Computed properties of Cu2ZnVS4 (I-4)

This crystal was derived from Cu2ZnSnS4 (I-4) by replacing Sn by V.

Method
The geometry is from r2SCAN (VASP, 500 eV cutoff) under symmetry constraints. Values from PBEsol (VASP) and the machine-learned potential PET-OMat-S follow a separate relaxation.

Computing times, on virtual CPUs of a shared Intel Xeon server
Method | k-points | One run
r2SCAN (VASP) | 9×9×9 | not given
PBEsol (VASP) | 9×9×9 | not given
HSE06 (VASP) | 5×5×5 | not given
PET-OMat-S | n/a | under 1 s on 1 CPU
PBEsol+DMFT (w2dynamics) | 8×8×8 | 8.6 min on 8 CPUs
One run is the wall time to compute the 8-atom cell from scratch, at fixed geometry with those k-points, plus any analysis of its bands, orbitals and charges, which differs between methods. DMFT's k-points and times are for primitive cells, which can have fewer atoms, and one run covers its bands and all the iterations of its loop.

r2SCAN tends to overstate a metal's moments. The formation energy's elemental references include the S8 molecule. The density of states is a broadened average over interpolated bands, and can be 20% or more from the value at the Fermi level itself. Bulk Cu2ZnVS4 was computed with parallel spins. At its relaxed geometry under PBEsol, one antiparallel start ends about 40 meV per magnetic atom higher, and no other order was tried. That test may not hold for r2SCAN, which finds much larger moments.

Properties
Property | r2SCAN | PBEsol | PET-OMat-S
Formation energy (eV/atom) | −0.744 | −0.584 | −0.573
Spin moment per atom (μB) | 0.12 | 0.12 | n/a
Volume per atom (Å³) | 18.44 | 17.93 | 18.79
Bulk modulus (GPa) | n/a | n/a | 77
Density of states at E_F (states/eV per atom) | 0.31 | 0.35 | n/a

It has no band gap in r2SCAN. Dynamical mean-field theory (PBEsol+DMFT in w2dynamics; U = 4.9 eV and J = 0.64 eV on V d; a static U of 3 eV on S p) describes the paramagnet at 600 K. Such results depend on U and J, and some true Mott insulators stay metals. The paramagnet is a metal whose quasiparticles are damped, so its mass enhancement is rough. It has a mass enhancement of 2.4 and unscreened d moments of up to 1.3 μB.

Stability
At 0 K, PET-OMat-S finds no imaginary vibration in a supercell of 64 atoms.

Structure
{"space_group": "I-4 (No. 82)", "abc_angstrom": [5.303, 5.303, 10.493], "angles": [90, 90, 90], "sites": [["S", "8g", 0.243, 0.2501, 0.1276], ["Cu", "2a", 0, 0, 0], ["Cu", "2d", 0.5, 0, 0.25], ["Zn", "2b", 0, 0, 0.5], ["V", "2c", 0, 0.5, 0.25]]}